Relaxed structures from a DFT study of interstitial Cl in ZnSe (F-43m)

They can include metastable forms and reference structures, such as a clean host or a free molecule. Learned potentials proposed many of the starting structures, and made any amorphous part.

A periodic cell (ClSe27Zn27, charge -1), relaxed in r2SCAN:
55
Lattice="-8.4998 0 8.4998 0 8.4998 8.4998 -8.4998 8.4998 0" pbc="T T T"
Zn -2.822 2.821 0.044
Zn -5.684 5.683 0.048
Zn -2.815 0.052 2.819
Zn -0.045 2.822 2.824
Zn -8.452 5.683 2.818
Zn -5.68 8.46 2.821
Se -4.25 4.246 4.251
Se -7.085 7.082 4.259
Se -9.911 9.908 4.263
Zn -5.683 0.053 5.686
Zn -8.458 2.824 5.678
Zn -5.67 5.673 5.671
Zn -0.049 5.683 5.686
Zn -8.505 8.496 5.681
Zn -2.821 8.462 5.681
Zn -11.332 11.336 5.67
Se -7.085 4.252 7.089
Se -9.924 7.065 7.078
Se -4.256 7.081 7.089
Se -12.74 9.908 7.09
Se -7.088 9.897 7.093
Se -9.91 12.735 7.091
Zn -8.501 0.007 8.5
Zn -5.678 2.822 8.458
Zn -8.499 5.683 8.502
Zn -2.815 5.683 8.453
Zn -11.32 8.498 8.497
Zn -5.678 8.495 8.508
Zn -8.5 11.319 8.502
Se -12.74 12.745 9.718
Se -9.913 4.252 9.915
Se -12.742 7.082 9.914
Se -7.071 7.063 9.931
Se -15.582 9.912 9.92
Se -9.909 9.898 9.915
Se -4.258 9.908 9.916
Se -7.088 12.735 9.914
Se -9.912 15.579 9.916
Zn -11.33 5.674 11.331
Zn -8.494 8.496 11.323
Zn -5.67 11.335 11.332
Zn -11.342 11.355 11.334
Zn -14.138 14.153 11.373
Se -9.913 7.083 12.746
Se -12.749 9.719 12.75
Se -7.086 9.909 12.745
Se -9.718 12.744 12.74
Se -15.784 12.74 12.767
Cl -12.751 12.748 12.752
Se -12.747 15.79 12.756
Zn -11.365 14.152 14.138
Zn -14.162 11.348 14.163
Se -9.917 9.914 15.583
Se -15.585 15.579 15.588
Se -12.76 12.743 15.786

A periodic cell (ClSe27Zn27, charge +1), relaxed in r2SCAN:
55
Lattice="-8.4998 0 8.4998 0 8.4998 8.4998 -8.4998 8.4998 0" pbc="T T T"
Zn -0.196 0.037 0.198
Zn -2.745 0.364 2.755
Zn -2.847 5.661 2.843
Zn -5.683 2.859 2.868
Zn -5.7 8.466 2.855
Se -4.271 4.246 4.269
Se -7.108 7.036 4.266
Se -9.863 9.996 4.311
Zn -2.876 2.86 5.685
Zn -11.111 5.5 5.665
Zn -5.701 5.639 5.694
Zn -0.027 5.656 5.674
Zn -8.485 8.488 5.671
Zn -2.863 8.468 5.693
Zn -6.116 0.37 6.106
Se -7.113 4.209 7.111
Se -4.27 7.036 7.104
Se -9.916 7.066 7.065
Se -12.751 9.918 7.135
Se -7.068 9.91 7.065
Se -9.908 12.703 7.09
Zn -5.742 2.772 8.515
Zn -11.35 2.892 8.49
Zn -8.509 5.67 8.511
Zn -11.365 8.435 8.508
Zn -5.675 8.489 8.477
Zn -8.505 11.28 8.501
Zn -11.379 14.075 8.46
Zn -5.666 14.141 8.519
Se -12.722 12.57 9.847
Se -9.922 4.257 9.93
Se -12.78 7.053 9.935
Se -7.06 7.069 9.917
Se -9.903 9.824 9.894
Se -4.307 9.984 9.869
Se -7.091 12.701 9.906
Se -15.642 9.89 9.98
Se -10.039 15.453 10.041
Zn -5.64 5.531 11.121
Zn -11.329 11.204 11.324
Zn -8.474 2.913 11.365
Zn -8.519 8.435 11.351
Zn -8.465 14.073 11.376
Se -12.118 15.28 12.137
Se -7.13 9.906 12.739
Se -9.842 12.56 12.723
Se -15.538 12.793 12.743
Se -9.937 7.056 12.776
Se -12.771 9.86 12.765
Cl -13.751 15.404 13.813
Zn -14.154 11.339 14.148
Zn -8.507 11.261 14.235
Se -9.973 9.882 15.637
Se -12.729 12.759 15.554
Se -15.828 15.558 15.838

A periodic cell (ClSe27Zn27, atomic moments summing to 0.8 μB), relaxed in r2SCAN:
55
Lattice="-8.4998 0 8.4998 0 8.4998 8.4998 -8.4998 8.4998 0" pbc="T T T"
Zn -2.877 2.873 0.021
Zn -0.158 0.174 0.163
Zn -2.774 0.172 2.781
Zn -2.855 5.675 2.847
Zn -5.676 2.837 2.869
Zn -0.01 2.893 2.894
Zn -5.695 8.492 2.853
Se -4.272 4.249 4.27
Se -7.106 7.051 4.252
Se -9.908 9.943 4.293
Zn -8.481 2.784 5.697
Zn -2.874 2.841 5.676
Zn -5.694 5.666 5.69
Zn -8.509 8.475 5.672
Zn -2.861 8.493 5.691
Zn -5.667 11.338 5.672
Zn -8.509 14.18 5.716
Zn -6.104 0.287 6.102
Se -7.101 4.224 7.1
Se -9.94 7.039 7.059
Se -4.252 7.048 7.107
Se -12.755 9.903 7.116
Se -7.077 9.883 7.077
Se -9.918 12.693 7.085
Zn -5.703 2.789 8.488
Zn -8.519 5.663 8.509
Zn -11.362 8.44 8.498
Zn -5.674 8.476 8.505
Zn -8.504 11.284 8.501
Zn -11.327 14.117 8.498
Zn -5.714 14.171 8.496
Se -12.729 12.59 9.823
Se -9.936 4.254 9.942
Se -7.066 7.04 9.932
Se -12.791 7.06 9.928
Se -9.902 9.824 9.897
Se -4.288 9.935 9.913
Se -7.083 12.69 9.916
Se -9.894 15.553 9.903
Se -15.607 9.954 9.987
Zn -14.124 14.058 11.23
Zn -11.314 11.257 11.307
Zn -8.495 14.113 11.326
Zn -8.508 8.439 11.352
Se -12.022 15.059 12.006
Se -7.111 9.889 12.749
Se -9.819 12.581 12.724
Se -9.936 7.062 12.786
Se -12.763 9.893 12.76
Se -15.578 12.77 12.769
Cl -13.789 15.353 13.911
Zn -11.229 14.043 14.118
Se -9.978 9.947 15.603
Se -12.75 12.742 15.594
Se -15.898 15.596 15.894

A periodic cell (ClSe27Zn27, atomic moments summing to 0.7 μB), relaxed in r2SCAN:
55
Lattice="-8.4998 0 8.4998 0 8.4998 8.4998 -8.4998 8.4998 0" pbc="T T T"
Zn -8.494 8.49 0.018
Zn -2.848 5.638 2.83
Zn -8.504 5.671 2.925
Zn -11.298 8.465 2.911
Se -6.78 7.109 4.015
Se -9.903 10.015 4.207
Se -4.26 4.224 4.251
Zn -8.104 8.787 5.261
Cl -9.376 6.956 5.431
Zn -5.632 5.709 5.643
Zn -2.808 2.882 5.664
Zn -5.725 11.249 5.67
Se -7.138 4.324 7.022
Se -12.785 9.968 7.031
Se -4.219 7.072 7.098
Se -7.102 9.849 7.128
Se -9.906 12.76 7.1
Se -10.534 6.616 7.772
Zn -5.704 2.928 8.416
Zn -5.643 8.453 8.528
Zn -11.439 8.662 8.529
Zn -8.515 11.342 8.505
Zn -5.712 14.114 8.528
Zn -11.312 14.179 8.539
Zn -8.511 5.609 8.595
Zn -2.852 11.27 8.553
Se -12.779 7.049 9.911
Se -7.092 7.053 9.935
Se -9.913 9.905 9.911
Se -15.558 9.964 9.851
Se -12.766 12.745 9.897
Se -9.928 4.147 9.988
Se -4.254 9.841 9.979
Se -7.114 12.708 9.958
Se -9.888 15.571 9.964
Zn -14.031 8.635 11.182
Zn -8.51 8.487 11.336
Zn -16.95 11.347 11.32
Zn -11.356 11.306 11.287
Zn -5.677 11.302 11.344
Zn -14.162 14.16 11.347
Se -9.926 7.057 12.738
Se -9.985 12.639 12.726
Se -12.729 9.921 12.754
Se -7.103 9.892 12.766
Se -15.569 12.731 12.77
Se -12.768 15.539 12.794
Zn -8.497 5.671 14.162
Zn -11.319 8.495 14.162
Zn -8.537 11.32 14.164
Zn -11.509 13.974 14.2
Zn -14.189 16.978 14.172
Se -9.92 9.889 15.606
Se -12.879 12.571 15.645
Se -15.585 15.556 15.604

A periodic cell (ClSe27Zn27, atomic moments summing to 0.7 μB), relaxed in r2SCAN:
55
Lattice="-8.4998 0 8.4998 0 8.4998 8.4998 -8.4998 8.4998 0" pbc="T T T"
Zn -5.628 2.83 2.836
Zn -8.47 5.648 2.828
Zn -11.298 8.492 2.838
Zn -2.795 5.654 2.873
Zn -0.096 2.943 2.961
Se -7.02 7.06 4.2
Se -4.223 4.244 4.265
Se -9.866 9.895 4.261
Zn -2.718 2.955 5.636
Zn -8.424 8.464 5.632
Zn -5.624 5.695 5.658
Zn -8.484 14.235 5.758
Se -12.184 9.449 6.487
Se -7.023 4.195 7.04
Se -9.747 6.911 7.014
Se -4.237 7.118 7.065
Se -7.055 9.905 7.062
Se -9.895 12.783 7.153
Zn -8.53 0.05 8.513
Zn -11.322 2.846 8.503
Zn -14.118 5.649 8.501
Zn -8.405 5.595 8.499
Zn -2.845 5.744 8.508
Zn -11.098 8.28 8.485
Zn -5.649 8.52 8.504
Zn -8.453 11.317 8.5
Zn -6.013 3.169 8.921
Cl -13.014 9.998 8.912
Se -9.906 4.265 9.914
Se -12.671 6.987 9.923
Se -7.076 7.087 9.907
Se -9.829 9.866 9.897
Se -4.215 9.905 9.926
Se -7.042 12.73 9.912
Se -9.883 15.578 9.924
Se -12.756 12.961 10.023
Se -15.83 9.952 10.097
Zn -14.137 8.528 11.231
Zn -11.367 11.309 11.208
Zn -5.721 5.755 11.415
Zn -8.467 8.499 11.352
Se -12.754 9.927 12.698
Se -9.895 12.683 12.679
Se -12.704 15.532 12.731
Se -9.889 7.087 12.779
Se -7.045 9.906 12.754
Se -15.601 12.801 12.822
Zn -5.676 8.445 14.113
Zn -11.339 8.539 14.123
Zn -14.151 11.337 14.146
Zn -8.505 11.312 14.139
Zn -11.283 14.104 14.114
Se -9.925 9.925 15.567
Se -12.725 12.735 15.56
Se -15.537 15.637 15.653

A periodic cell (ClSe64Zn64, charge -1), relaxed in r2SCAN:
129
Lattice="-11.333 0 11.333 0 11.333 11.333 -11.333 11.333 0" pbc="T T T"
Zn -5.651 5.65 0.064
Zn -8.522 8.52 0.067
Zn -2.838 -0.001 2.839
Zn -5.664 2.832 2.83
Se -4.245 4.245 4.246
Se -7.083 7.082 4.249
Se -9.921 9.92 4.246
Se -12.749 12.75 4.244
Zn -5.644 0.071 5.646
Zn -14.1 8.521 5.646
Zn -8.518 14.107 5.65
Zn -0.064 5.65 5.652
Zn -5.663 5.666 5.664
Zn -8.503 8.505 5.663
Zn -11.336 11.339 5.665
Zn -14.163 14.165 5.665
Se -7.083 4.248 7.084
Se -9.917 7.082 7.083
Se -4.249 7.082 7.085
Se -12.729 9.938 7.089
Se -7.083 9.917 7.084
Se -9.938 12.729 7.089
Se -15.558 12.77 7.091
Se -12.77 15.558 7.091
Zn -8.522 0.072 8.524
Zn -11.337 2.833 8.503
Zn -14.104 5.652 8.515
Zn -8.503 5.666 8.503
Zn -11.337 8.504 8.503
Zn -5.663 8.505 8.503
Zn -0.068 8.52 8.524
Zn -14.17 11.33 8.507
Zn -8.503 11.338 8.503
Zn -5.651 14.107 8.517
Zn -16.997 14.166 8.503
Zn -11.334 14.166 8.507
Zn -14.164 16.998 8.504
Se -9.921 4.245 9.922
Se -12.73 7.088 9.938
Se -7.082 7.082 9.918
Se -15.585 9.913 9.915
Se -9.918 9.917 9.92
Se -4.245 9.92 9.922
Se -12.751 12.744 9.921
Se -7.088 12.729 9.939
Se -18.409 12.771 9.942
Se -15.579 15.578 9.921
Se -9.924 15.573 9.925
Se -12.772 18.408 9.943
Zn -11.328 -0.001 11.328
Zn -14.173 2.844 11.327
Zn -11.337 5.667 11.337
Zn -14.169 8.507 11.331
Zn -8.502 8.504 11.337
Zn -16.993 11.33 11.33
Zn -11.336 11.335 11.338
Zn -5.665 11.339 11.337
Zn -19.836 14.166 11.338
Zn -14.164 14.162 11.336
Zn -8.506 14.166 11.335
Zn -16.996 16.998 11.337
Zn -11.334 16.993 11.334
Zn -14.163 19.838 11.337
Se -9.938 7.088 12.731
Se -7.088 9.938 12.73
Se -15.579 12.745 12.75
Se -4.243 12.75 12.749
Se -18.41 15.559 12.73
Se -15.558 18.409 12.729
Se -12.749 4.244 12.75
Se -15.561 7.087 12.77
Se -18.411 9.938 12.771
Se -12.749 9.915 12.751
Se -9.919 12.744 12.753
Se -21.256 12.75 12.751
Se -12.749 15.574 12.751
Se -7.089 15.558 12.771
Se -9.941 18.408 12.772
Se -12.749 21.256 12.751
Zn -8.516 5.651 14.104
Zn -5.644 8.521 14.1
Zn -11.327 2.844 14.173
Zn -14.163 5.667 14.163
Zn -16.997 8.504 14.163
Zn -11.329 8.507 14.171
Zn -19.835 11.339 14.163
Zn -14.163 11.335 14.164
Zn -8.506 11.329 14.171
Zn -16.994 14.167 14.166
Zn -11.336 14.162 14.165
Zn -14.166 16.993 14.167
Zn -8.503 16.998 14.164
Zn -11.337 19.837 14.163
Se -18.41 18.416 15.369
Se -12.769 7.087 15.562
Se -15.58 9.917 15.581
Se -9.912 9.911 15.588
Se -18.411 12.729 15.562
Se -12.748 12.744 15.581
Se -7.089 12.769 15.56
Se -21.249 15.583 15.584
Se -15.576 15.574 15.577
Se -9.919 15.578 15.581
Se -12.728 18.409 15.559
Se -15.58 21.251 15.581
Zn -14.163 8.504 16.998
Zn -16.997 11.339 16.997
Zn -11.329 11.33 16.994
Zn -14.166 14.167 16.994
Zn -8.502 14.165 16.997
Zn -17.008 17.02 17.003
Zn -11.336 16.998 16.996
Zn -19.809 19.823 17.031
Se -12.77 9.938 18.413
Se -15.561 12.729 18.412
Se -9.94 12.77 18.411
Se -18.417 15.374 18.416
Se -12.729 15.56 18.411
Se -21.465 18.414 18.426
Cl -18.417 18.418 18.417
Se -15.37 18.417 18.41
Se -18.415 21.474 18.419
Zn -14.164 11.339 19.835
Zn -19.827 17.015 19.827
Zn -17.027 19.823 19.809
Se -15.583 15.583 21.249
Se -12.75 12.75 21.256
Se -21.252 21.251 21.253
Se -18.423 18.414 21.466

A periodic cell (ClSe64Zn64, charge +1), relaxed in r2SCAN:
129
Lattice="-11.333 0 11.333 0 11.333 11.333 -11.333 11.333 0" pbc="T T T"
Zn -2.869 2.841 0.042
Zn -8.498 8.507 0.008
Zn -0.168 0.065 0.169
Zn -5.677 2.91 2.814
Zn -8.508 5.678 2.84
Zn -11.319 8.48 2.846
Zn -5.67 8.505 2.838
Zn -8.52 11.332 2.844
Zn -2.895 0.02 2.895
Zn -0.042 2.844 2.875
Se -4.257 4.285 4.259
Se -7.092 7.092 4.251
Se -9.927 9.91 4.26
Se -12.785 12.747 4.292
Zn -5.552 0.322 5.554
Zn -8.509 2.888 5.691
Zn -2.812 2.913 5.679
Zn -11.327 5.653 5.675
Zn -5.672 5.7 5.672
Zn -14.12 8.44 5.683
Zn -8.506 8.497 5.676
Zn -2.838 8.506 5.67
Zn -11.336 11.33 5.68
Zn -5.672 11.319 5.669
Zn -8.504 14.149 5.665
Se -7.096 4.282 7.093
Se -9.926 7.076 7.088
Se -4.251 7.093 7.092
Se -12.755 9.899 7.087
Se -7.089 9.906 7.088
Se -9.919 12.742 7.09
Se -15.545 12.833 7.13
Se -12.727 15.621 7.102
Zn -11.38 2.863 8.538
Zn -5.695 2.891 8.51
Zn -14.106 5.573 8.549
Zn -8.524 5.678 8.52
Zn -2.84 5.68 8.507
Zn -16.752 8.309 8.51
Zn -11.333 8.49 8.509
Zn -5.678 8.498 8.505
Zn -14.145 11.332 8.496
Zn -8.502 11.325 8.501
Zn -2.847 11.331 8.516
Zn -5.665 14.149 8.504
Zn -11.32 14.176 8.498
Zn -8.933 0.417 8.932
Se -9.939 4.258 9.937
Se -12.756 7.077 9.925
Se -7.091 7.077 9.923
Se -15.588 9.92 9.889
Se -9.918 9.907 9.917
Se -4.261 9.91 9.925
Se -12.74 12.749 9.906
Se -7.09 12.742 9.919
Se -15.578 15.583 9.924
Se -9.901 15.599 9.901
Se -12.74 18.411 9.914
Se -18.416 12.814 9.981
Zn -17.006 5.69 11.328
Zn -5.678 5.656 11.325
Zn -14.165 8.51 11.332
Zn -8.511 8.491 11.331
Zn -2.846 8.482 11.318
Zn -17.024 11.302 11.334
Zn -11.326 11.335 11.324
Zn -5.679 11.33 11.335
Zn -14.166 14.15 11.326
Zn -8.499 14.175 11.318
Zn -11.33 16.988 11.328
Zn -8.54 2.869 11.382
Zn -11.354 5.674 11.353
Se -15.588 7.102 12.744
Se -12.74 9.917 12.74
Se -15.58 12.711 12.723
Se -9.907 12.749 12.738
Se -18.402 15.548 12.743
Se -12.738 15.556 12.736
Se -7.101 15.615 12.73
Se -15.569 18.379 12.735
Se -9.915 18.409 12.74
Se -12.771 4.256 12.772
Se -9.925 7.077 12.756
Se -18.432 9.915 12.756
Se -7.087 9.899 12.753
Se -4.29 12.747 12.784
Se -21.284 12.768 12.796
Se -12.843 21.221 12.843
Zn -8.55 5.575 14.108
Zn -5.683 8.44 14.118
Zn -8.496 11.332 14.142
Zn -14.171 5.703 14.173
Zn -11.332 8.51 14.165
Zn -14.165 11.318 14.162
Zn -16.997 14.114 14.152
Zn -11.329 14.149 14.163
Zn -14.16 16.957 14.158
Se -7.128 12.829 15.544
Se -18.378 18.246 15.47
Se -12.743 7.104 15.589
Se -15.584 9.913 15.584
Se -9.888 9.922 15.586
Se -18.42 12.731 15.585
Se -12.725 12.711 15.578
Se -15.558 15.511 15.557
Se -21.272 15.572 15.607
Se -9.925 15.58 15.577
Se -12.737 18.377 15.569
Se -15.639 21.169 15.638
Zn -8.502 8.321 16.754
Zn -11.323 5.7 17.01
Zn -11.336 11.3 17.019
Zn -14.154 14.113 16.995
Zn -16.979 16.9 16.976
Se -17.781 20.915 17.785
Se -12.755 9.915 18.432
Se -15.586 12.73 18.419
Se -9.979 12.809 18.412
Se -12.742 15.544 18.402
Se -18.417 15.555 18.418
Se -15.469 18.242 18.378
Se -21.214 18.448 18.397
Cl -19.376 21.114 19.407
Zn -11.339 8.512 19.834
Zn -19.813 17.008 19.812
Se -18.393 18.437 21.221
Se -12.794 12.764 21.282
Se -15.602 15.567 21.273
Se -21.448 21.272 21.452

A periodic cell (ClSe64Zn64, atomic moments summing to 0.7 μB), relaxed in r2SCAN:
129
Lattice="-11.333 0 11.333 0 11.333 11.333 -11.333 11.333 0" pbc="T T T"
Zn -8.49 8.498 0.018
Zn -2.837 5.661 2.836
Zn -11.336 14.161 2.84
Zn -8.492 5.694 2.917
Zn -11.289 8.49 2.892
Se -6.772 7.134 4.009
Se -4.249 4.24 4.249
Se -9.886 10.065 4.156
Se -12.753 12.745 4.254
Zn -8.086 8.825 5.22
Cl -9.412 7.014 5.429
Zn -5.64 5.715 5.636
Zn -2.832 2.841 5.658
Zn -5.669 11.324 5.658
Zn -11.304 11.371 5.663
Se -7.13 4.323 7.034
Se -12.76 9.952 7.05
Se -4.227 7.088 7.08
Se -7.069 9.904 7.087
Se -15.611 12.782 7.064
Se -9.907 12.773 7.087
Se -12.748 15.588 7.079
Se -10.52 6.609 7.788
Zn -5.706 2.901 8.441
Zn -5.655 8.465 8.497
Zn -8.514 11.34 8.481
Zn -2.845 11.293 8.511
Zn -14.181 11.378 8.463
Zn -5.687 14.144 8.502
Zn -11.327 14.192 8.504
Zn -14.15 17.012 8.504
Zn -8.5 17.002 8.503
Zn -11.33 19.829 8.511
Zn -8.506 5.58 8.625
Zn -11.465 8.635 8.607
Se -7.088 7.078 9.921
Se -15.578 9.94 9.881
Se -9.91 9.937 9.924
Se -4.264 9.882 9.929
Se -7.095 12.722 9.918
Se -18.411 12.779 9.872
Se -12.753 12.764 9.899
Se -15.597 15.6 9.89
Se -9.911 15.591 9.931
Se -12.739 18.413 9.936
Se -9.936 4.135 10.015
Se -12.834 7.066 9.979
Zn -11.355 5.643 11.342
Zn -5.663 5.672 11.334
Zn -14.187 8.545 11.327
Zn -8.508 8.494 11.334
Zn -5.673 11.315 11.337
Zn -16.985 11.382 11.273
Zn -11.337 11.351 11.321
Zn -2.85 14.136 11.345
Zn -14.174 14.192 11.307
Zn -8.493 14.165 11.337
Zn -5.699 16.974 11.34
Zn -19.802 14.121 11.373
Zn -11.315 17.011 11.365
Zn -14.161 19.826 11.354
Zn -11.343 22.624 11.356
Se -15.528 7.054 12.675
Se -9.925 7.072 12.739
Se -12.745 9.926 12.737
Se -18.381 9.965 12.694
Se -9.911 12.73 12.733
Se -21.27 12.751 12.736
Se -15.577 12.765 12.728
Se -12.76 15.584 12.742
Se -12.769 4.223 12.762
Se -7.091 9.903 12.754
Se -4.264 12.722 12.765
Se -18.408 15.584 12.752
Se -7.107 15.575 12.774
Se -15.586 18.409 12.757
Se -9.892 18.417 12.787
Se -12.743 21.213 12.79
Zn -16.813 8.612 13.981
Zn -19.785 11.418 14.09
Zn -14.152 11.357 14.144
Zn -11.358 14.119 14.127
Zn -8.502 5.667 14.162
Zn -11.335 8.498 14.155
Zn -8.502 11.329 14.17
Zn -16.983 14.179 14.16
Zn -5.675 14.161 14.166
Zn -14.168 17.003 14.173
Zn -17.002 19.831 14.171
Zn -14.166 22.651 14.174
Se -9.972 15.49 15.549
Se -12.751 7.08 15.576
Se -15.547 9.949 15.568
Se -9.922 9.908 15.58
Se -12.756 12.732 15.581
Se -7.092 12.748 15.588
Se -18.392 12.763 15.578
Se -21.249 15.579 15.581
Se -15.583 15.577 15.588
Se -18.419 18.409 15.585
Se -12.761 18.395 15.606
Se -15.588 21.242 15.592
Zn -11.331 5.671 16.996
Zn -14.157 8.509 16.986
Zn -8.503 8.497 16.999
Zn -11.335 11.325 17.003
Zn -5.678 11.333 16.996
Zn -14.246 14.078 16.987
Zn -19.821 14.176 16.99
Zn -8.532 14.162 16.994
Zn -11.502 16.819 17.012
Zn -17.003 16.996 17.002
Zn -14.177 19.817 17.001
Se -12.746 9.903 18.422
Se -15.622 12.691 18.439
Se -9.925 12.736 18.428
Se -18.417 15.578 18.422
Se -21.251 18.413 18.419
Se -15.586 18.404 18.426
Se -18.42 21.244 18.417
Se -12.882 15.426 18.459
Zn -17.005 19.829 19.832
Zn -19.838 22.659 19.837
Zn -11.355 14.115 19.87
Zn -14.203 16.964 19.853
Se -12.775 12.692 21.279
Se -15.616 15.543 21.27
Se -18.419 18.413 21.256
Se -21.244 21.236 21.263

A periodic cell (ClSe27Zn27, charge +1), relaxed in r2SCAN:
55
Lattice="-8.4998 0 8.4998 0 8.4998 8.4998 -8.4998 8.4998 0" pbc="T T T"
Zn -0.048 0.05 0.091
Zn -5.627 5.639 0.097
Zn -2.896 0.029 2.908
Zn -5.659 2.786 2.895
Zn -8.492 5.695 2.949
Zn -5.669 8.52 2.874
Se -4.27 4.267 4.244
Se -7.059 7.114 4.32
Se -9.91 9.909 4.26
Zn -3.233 2.448 5.377
Zn -11.356 5.668 5.687
Zn -5.673 5.658 5.708
Zn -8.518 8.507 5.715
Se -7.093 4.234 7.089
Se -9.941 7.083 7.092
Se -4.232 7.103 7.069
Se -12.999 9.676 7.075
Se -7.081 9.96 7.072
Cl -10.891 11.885 7.299
Se -9.155 13.533 7.332
Zn -5.683 2.836 8.496
Zn -8.506 5.677 8.485
Zn -11.343 8.516 8.499
Zn -5.672 8.524 8.48
Zn -2.861 11.328 8.507
Zn -2.851 5.911 8.64
Zn -8.295 11.39 8.605
Se -9.931 4.247 9.893
Se -12.755 7.112 9.943
Se -7.086 7.093 9.88
Se -15.573 9.92 9.942
Se -4.267 9.905 9.938
Se -9.905 9.984 9.86
Se -12.728 12.778 9.875
Se -7.012 12.783 10.088
Se -9.904 15.661 10.088
Zn -5.65 5.668 11.246
Zn -8.521 8.558 11.221
Zn -8.54 2.835 11.285
Zn -11.353 5.649 11.286
Zn -11.326 11.373 11.314
Se -9.979 7.176 12.619
Se -15.529 12.707 12.637
Se -12.734 9.947 12.742
Se -7.149 9.882 12.747
Se -9.935 12.747 12.78
Se -12.804 15.537 12.758
Zn -8.412 5.794 13.696
Zn -5.852 8.345 14.085
Zn -11.331 8.547 14.166
Zn -8.525 11.334 14.184
Zn -14.147 11.36 14.162
Se -9.922 9.909 15.613
Se -12.771 12.754 15.61
Se -15.703 15.463 15.711

A periodic cell (ClSe27Zn27, charge +1), relaxed in r2SCAN:
55
Lattice="-8.4998 0 8.4998 0 8.4998 8.4998 -8.4998 8.4998 0" pbc="T T T"
Zn -2.807 5.614 2.855
Zn -5.702 8.472 2.927
Se -9.911 9.9 4.105
Se -4.275 4.198 4.186
Se -7.089 7.033 4.256
Zn -2.803 2.835 5.526
Zn -8.455 8.61 5.551
Zn -5.659 5.603 5.654
Zn -2.849 8.455 5.679
Zn -5.686 11.32 5.692
Zn -8.505 14.102 5.652
Cl -9.031 6.365 6.817
Se -10.952 8.059 6.86
Se -12.741 9.803 6.889
Se -9.947 12.678 7.041
Se -6.859 3.968 7.087
Se -4.265 7.013 7.073
Se -7.116 9.877 7.1
Zn -5.676 8.439 8.464
Zn -8.534 11.324 8.48
Zn -2.837 11.292 8.454
Zn -11.334 14.116 8.47
Zn -5.718 14.139 8.489
Zn -8.506 16.944 8.467
Zn -14.044 11.163 8.632
Zn -8.167 5.295 8.675
Zn -11.406 8.533 9.095
Se -9.928 4.206 9.88
Se -7.093 7.043 9.907
Se -15.565 9.813 9.915
Se -4.282 9.891 9.853
Se -12.7 12.672 9.93
Se -7.132 12.726 9.908
Se -9.918 15.522 9.88
Se -12.86 6.976 10.052
Se -9.882 10.002 10.079
Zn -2.853 8.474 11.224
Zn -8.475 2.812 11.256
Zn -5.71 5.572 11.266
Zn -5.7 11.296 11.272
Zn -8.538 14.14 11.348
Zn -8.518 8.423 11.356
Zn -11.336 11.376 11.49
Se -12.84 15.556 12.576
Se -7.129 9.9 12.694
Se -15.593 12.686 12.729
Se -9.927 7.026 12.764
Se -12.766 9.886 12.8
Se -9.947 12.792 12.848
Zn -5.772 8.41 14.015
Zn -11.532 14.236 14.126
Zn -8.511 11.301 14.17
Se -15.591 15.535 15.543
Se -9.915 9.868 15.57
Se -12.761 12.75 15.598

A periodic cell (ClSe27Zn27, charge +1), relaxed in HSE06:
55
Lattice="-8.4998 0 8.4998 0 8.4998 8.4998 -8.4998 8.4998 0" pbc="T T T"
Zn -5.668 5.644 0.023
Zn -0.198 0.014 0.203
Zn -2.758 0.372 2.767
Zn -2.848 5.662 2.845
Zn -5.683 2.86 2.869
Zn -5.699 8.469 2.854
Se -4.271 4.25 4.268
Se -7.106 7.037 4.263
Se -9.859 10.001 4.317
Zn -2.877 2.863 5.686
Zn -11.102 5.497 5.673
Zn -5.698 5.642 5.694
Zn -0.023 5.656 5.674
Zn -8.483 8.483 5.671
Zn -2.86 8.472 5.693
Zn -6.099 0.362 6.092
Se -7.109 4.211 7.107
Se -4.264 7.038 7.101
Se -9.912 7.069 7.071
Se -12.745 9.923 7.141
Se -7.071 9.906 7.07
Se -9.907 12.704 7.089
Zn -11.354 2.9 8.48
Zn -8.511 5.664 8.511
Zn -11.365 8.433 8.512
Zn -5.673 8.484 8.477
Zn -14.239 11.274 8.52
Zn -8.509 11.279 8.502
Zn -11.375 14.079 8.462
Se -9.925 4.256 9.931
Se -12.779 7.055 9.938
Se -7.068 7.071 9.911
Se -9.898 9.818 9.894
Se -4.309 9.992 9.862
Se -12.716 12.575 9.852
Se -7.093 12.698 9.907
Se -15.646 9.888 9.978
Se -10.068 15.45 10.068
Zn -5.655 5.524 11.113
Zn -11.325 11.199 11.321
Zn -8.471 2.915 11.367
Zn -8.52 8.432 11.356
Zn -8.466 14.078 11.37
Se -12.123 15.27 12.141
Se -7.14 9.918 12.737
Se -9.845 12.565 12.712
Se -15.531 12.793 12.749
Se -9.94 7.056 12.779
Se -12.768 9.863 12.763
Cl -13.738 15.385 13.785
Zn -14.154 11.331 14.152
Zn -8.516 11.266 14.236
Se -12.74 12.774 15.545
Se -9.972 9.88 15.645
Se -15.808 15.559 15.818

A periodic cell (ClSe27Zn27, net moment 1 μB), relaxed in HSE06:
55
Lattice="-8.4998 0 8.4998 0 8.4998 8.4998 -8.4998 8.4998 0" pbc="T T T"
Zn -8.493 8.488 0.021
Zn -2.846 5.643 2.832
Zn -8.502 5.672 2.919
Zn -11.297 8.461 2.91
Se -6.795 7.105 4.024
Se -9.903 10.011 4.202
Se -4.256 4.224 4.253
Zn -8.111 8.78 5.272
Cl -9.387 6.939 5.427
Zn -5.633 5.708 5.645
Zn -2.806 2.877 5.667
Zn -5.717 11.26 5.676
Se -7.145 4.326 7.017
Se -12.793 9.97 7.034
Se -4.217 7.07 7.095
Se -7.09 9.856 7.133
Se -9.909 12.766 7.1
Se -10.535 6.606 7.761
Zn -5.71 2.933 8.415
Zn -5.639 8.448 8.527
Zn -11.431 8.669 8.527
Zn -8.516 11.344 8.501
Zn -5.717 14.117 8.525
Zn -11.311 14.182 8.54
Zn -8.506 5.607 8.598
Zn -2.852 11.258 8.552
Se -12.758 7.044 9.886
Se -7.086 7.054 9.939
Se -9.911 9.915 9.92
Se -15.558 9.966 9.852
Se -12.765 12.748 9.897
Se -9.941 4.16 9.97
Se -4.256 9.839 9.981
Se -7.114 12.707 9.958
Se -9.888 15.572 9.963
Zn -14.03 8.622 11.176
Zn -8.456 2.856 11.312
Zn -8.513 8.481 11.339
Zn -11.354 11.318 11.296
Zn -5.678 11.299 11.348
Zn -14.158 14.158 11.348
Se -9.928 7.058 12.748
Se -9.976 12.654 12.733
Se -12.733 9.922 12.752
Se -7.105 9.886 12.766
Se -15.567 12.73 12.767
Se -12.767 15.539 12.793
Zn -8.494 5.669 14.162
Zn -11.322 8.497 14.163
Zn -8.537 11.315 14.162
Zn -11.517 13.969 14.195
Zn -14.19 16.974 14.171
Se -9.914 9.886 15.606
Se -15.589 15.56 15.603
Se -12.87 12.578 15.661
